TiSi4C5 (P3m1)

TiSi4C5 was built from SnSi4C5 (P3m1; itself made from SiC by substitution) by replacing Sn by Ti.

How was it computed?
PBEsol: plane-wave DFT (VASP), gave the structure
PET-OMat-S: machine-learned potential, relaxed for itself

Computing times, on virtual CPUs of a shared server
Method | k-points | One run
PBEsol (VASP) | 9×9×2 | 55 s on 1 CPU
PET-OMat-S | n/a | under 1 s on 1 CPU
One run is the wall time to compute the 10-atom cell from scratch, at fixed geometry with those k-points, plus any analysis of its bands, orbitals and charges, which differs between methods.

The formation energy's elemental references include diamond-cubic C.

Where are the atoms?
Trigonal, P3m1 (No. 156), with a = 3.112 Å, c = 12.917 Å
C 1b (1/3, 2/3, 0.0554), 1a (0, 0, 0.6384), 1c (2/3, 1/3, 0.8618), 1b (1/3, 2/3, 0.4452), 1c (2/3, 1/3, 0.2503)
Si 1b (1/3, 2/3, 0.5930), 1b (1/3, 2/3, 0.2025), 1c (2/3, 1/3, 0.0073), 1c (2/3, 1/3, 0.3976)
Ti 1a (0, 0, 0.7985)

Ti has 4 C at 1.97 to 2.07 Å; Si has 4 C at 1.88 to 1.91 Å.

What does the calculation predict?
Property | PBEsol | PET-OMat-S
Band gap (eV) | 1.03 | n/a
Formation energy (eV/atom) | −0.188 | −0.178
Volume per atom (Å³) | 10.84 | 11.06
Bulk modulus (GPa) | n/a | 191
Harmonic-mean electron mass (m_e) | 1.176 | n/a
Harmonic-mean hole mass (m_e) | 0.75 | n/a

In PBEsol the gap is indirect; the valence edge is mainly C p; the conduction edge is mainly Ti d. The tight-binding model GFN1-xTB disagrees on the harmonic-mean electron mass, giving 2.237 m_e.

What is known of its stability?
At 0 K, PET-OMat-S finds no imaginary vibration in a supercell of 40 atoms.